Computed properties of Hg2MgZn2S2Te3 (Pm)

This crystal was built from Hg2Zn3S2Te3 (R3m; itself made from ZnTe by substitution) by replacing 33.3% of the Zn by Mg in an ordered pattern.

The geometry is from PBEsol (VASP, 450 eV cutoff) under symmetry constraints. Values from the machine-learned potential SevenNet-l3i5+D3(BJ) follow a separate relaxation.

Computing times, on virtual CPUs of a shared Intel Xeon server
Method | k-points | One run
PBEsol (VASP) | 5×3×1 | 7.6 min on 1 CPU
r2SCAN (VASP) | 5×3×1 | 27 min on 2 CPUs
SevenNet-l3i5+D3(BJ) | n/a | under 1 s on 1 CPU
One run is the wall time to compute the 20-atom cell from scratch, at fixed geometry with those k-points, plus any analysis of its bands, orbitals and charges, which differs between methods.

The formation energy's elemental references include the S8 molecule.

The crystal is monoclinic (Pm). Its primitive cell in POSCAR format:
Hg2MgZn2S2Te3
1.0
-2.1358 -3.6993 0
6.4164 -3.7045 -0.0052
-2.1495 1.241 17.57
S Mg Zn Te Hg
4 2 4 6 4
Direct
0 0.2363 0.7454
0.5 0.76 0.7457
0 0.6436 0.9356
0.5 0.1481 0.937
0 0.0967 0.301
0.5 0.4047 0.7167
0.5 0.6023 0.3058
0 0.503 0.5072
0.5 0.0014 0.5123
0 0.9055 0.7128
0 0.0468 0.1441
0.5 0.5563 0.1546
0.5 0.9439 0.3628
0 0.4598 0.3572
0.5 0.3529 0.557
0 0.8512 0.5625
0.5 0.2045 0.0799
0 0.6866 0.078
0 0.2953 0.892
0.5 0.8011 0.8924

Property | Method and value
Formation energy (eV/atom) | PBEsol gives −0.405, SevenNet-l3i5+D3(BJ) gives −0.426
Volume per atom (Å³) | PBEsol gives 27.80, SevenNet-l3i5+D3(BJ) gives 27.92

It has no band gap in PBEsol.

At 0 K, SevenNet-l3i5+D3(BJ) finds a vibration that is very soft or unstable. Its PBEsol energy of mixing from Hg2Zn3S2Te3 and Hg2Mg3S2Te3 in the Cm structure is −8 meV/atom.